Relaxed structures: AlTaO4

Biaxial strain was applied to AlTaO4 in the (001) plane. Positive strain is tensile. The atoms and the rest of the lattice relaxed, so that the only stress is the imposed one.

AlTaO4 (I-4m2), -1% biaxial strain in the (001) plane, relaxed in PBE (VASP):
{"group": "I-4m2", "cell": {"a": 3.8, "c": 9.697}, "sites": [["Al", "2c", 0, 0.5, 0.25], ["O", "4e", 0, 0, 0.208], ["O", "4f", 0, 0.5, 0.0492], ["Ta", "2a", 0, 0, 0]]}

AlTaO4 (I-4m2), -2% biaxial strain in the (001) plane, relaxed in PBE (VASP):
{"group": "I-4m2", "cell": {"a": 3.762, "c": 9.818}, "sites": [["Al", "2c", 0, 0.5, 0.25], ["O", "4e", 0, 0, 0.2066], ["O", "4f", 0, 0.5, 0.0507], ["Ta", "2a", 0, 0, 0]]}

AlTaO4 (I-4m2), -3% biaxial strain in the (001) plane, relaxed in PBE (VASP):
{"group": "I-4m2", "cell": {"a": 3.723, "c": 9.948}, "sites": [["Al", "2c", 0, 0.5, 0.25], ["O", "4e", 0, 0, 0.205], ["O", "4f", 0, 0.5, 0.0522], ["Ta", "2a", 0, 0, 0]]}

AlTaO4 (I-4m2), -3% biaxial strain in the (001) plane, other dimensions held, relaxed in PBE (VASP):
{"group": "I-4m2", "cell": {"a": 3.723, "c": 9.586}, "sites": [["Al", "2c", 0, 0.5, 0.25], ["O", "4e", 0, 0, 0.2103], ["O", "4f", 0, 0.5, 0.0503], ["Ta", "2a", 0, 0, 0]]}
